Relaxed structures: ZrO2

Shear strain was applied to ZrO2 between [100] and [001]. The strain is the decrease of the right angle between them, in hundredths of a radian. Only the atoms relaxed in the strained cells.

ZrO2 (P42/nmc), relaxed in vdW-DF (SIESTA):
{"group": "P4_2/nmc", "origin": 2, "cell": {"a": 3.661, "c": 5.365}, "sites": [["O", "4d", 0.25, 0.25, 0.4395], ["Zr", "2a", 0.25, 0.75, 0.25]]}

ZrO2 (P42/nmc), +0.75% shear strain between [100] and [001], relaxed in HSE06 (VASP):
{"group": "P2_1/m", "cell": {"a": 3.591, "b": 3.591, "c": 5.198, "beta": 90.43}, "sites": [["O", "2e", 0.25, 0.75, 0.4492], ["O", "2e", 0.2503, 0.75, 0.9492], ["Zr", "2e", 0.2525, 0.25, 0.75]]}

ZrO2 (P42/nmc), +0.75% shear strain between [100] and [001], relaxed in PBEsol (GPAW):
{"group": "P2_1/m", "cell": {"a": 3.576, "b": 3.576, "c": 5.166, "beta": 90.43}, "sites": [["O", "2e", 0.25, 0.75, 0.9512], ["O", "2e", 0.2501, 0.75, 0.4513], ["Zr", "2e", 0.2524, 0.25, 0.75]]}

ZrO2 (P42/nmc), +0.75% shear strain between [100] and [001], relaxed in r2SCAN (VASP):
{"group": "P2_1/m", "cell": {"a": 3.603, "b": 3.603, "c": 5.226, "beta": 90.43}, "sites": [["O", "2e", 0.25, 0.75, 0.4477], ["O", "2e", 0.2502, 0.75, 0.9477], ["Zr", "2e", 0.2525, 0.25, 0.75]]}

ZrO2 (P42/nmc), +0.75% shear strain between [100] and [001], relaxed in vdW-DF (SIESTA):
{"group": "P2_1/m", "cell": {"a": 3.661, "b": 3.661, "c": 5.365, "beta": 90.43}, "sites": [["O", "2e", 0.2497, 0.75, 0.4396], ["O", "2e", 0.2506, 0.75, 0.9395], ["Zr", "2e", 0.2531, 0.25, 0.75]]}

ZrO2 (P42/nmc), +1.5% shear strain between [100] and [001], relaxed in HSE06 (VASP):
{"group": "P2_1/m", "cell": {"a": 3.591, "b": 3.591, "c": 5.198, "beta": 90.86}, "sites": [["O", "2e", 0.2499, 0.75, 0.4492], ["O", "2e", 0.2506, 0.75, 0.9491], ["Zr", "2e", 0.2551, 0.25, 0.7499]]}

ZrO2 (P42/nmc), +1.5% shear strain between [100] and [001], relaxed in PBEsol (GPAW):
{"group": "P2_1/m", "cell": {"a": 3.576, "b": 3.576, "c": 5.166, "beta": 90.86}, "sites": [["O", "2e", 0.25, 0.75, 0.9511], ["O", "2e", 0.2501, 0.75, 0.4512], ["Zr", "2e", 0.2549, 0.25, 0.7499]]}

ZrO2 (P42/nmc), +1.5% shear strain between [100] and [001], relaxed in vdW-DF (SIESTA):
{"group": "P2_1/m", "cell": {"a": 3.661, "b": 3.661, "c": 5.365, "beta": 90.86}, "sites": [["O", "2e", 0.2494, 0.75, 0.4396], ["O", "2e", 0.2512, 0.75, 0.9395], ["Zr", "2e", 0.2559, 0.25, 0.7499]]}

ZrO2 (P42/nmc), +2.25% shear strain between [100] and [001], relaxed in HSE06 (VASP):
{"group": "P2_1/m", "cell": {"a": 3.591, "b": 3.591, "c": 5.199, "beta": 91.29}, "sites": [["O", "2e", 0.2499, 0.75, 0.4492], ["O", "2e", 0.2508, 0.75, 0.9488], ["Zr", "2e", 0.2576, 0.25, 0.7498]]}

ZrO2 (P42/nmc), +2.25% shear strain between [100] and [001], relaxed in PBEsol (GPAW):
{"group": "P2_1/m", "cell": {"a": 3.576, "b": 3.576, "c": 5.166, "beta": 91.29}, "sites": [["O", "2e", 0.25, 0.75, 0.9508], ["O", "2e", 0.2502, 0.75, 0.4512], ["Zr", "2e", 0.2573, 0.25, 0.7498]]}

ZrO2 (P42/nmc), +2.25% shear strain between [100] and [001], relaxed in r2SCAN (VASP):
{"group": "P2_1/m", "cell": {"a": 3.604, "b": 3.603, "c": 5.226, "beta": 91.29}, "sites": [["O", "2e", 0.2499, 0.75, 0.4477], ["O", "2e", 0.2506, 0.75, 0.9473], ["Zr", "2e", 0.2576, 0.25, 0.7498]]}

ZrO2 (P42/nmc), +2.25% shear strain between [100] and [001], relaxed in vdW-DF (SIESTA):
{"group": "P2_1/m", "cell": {"a": 3.661, "b": 3.661, "c": 5.365, "beta": 91.29}, "sites": [["O", "2e", 0.2491, 0.75, 0.4396], ["O", "2e", 0.2517, 0.75, 0.9393], ["Zr", "2e", 0.2589, 0.25, 0.7498]]}
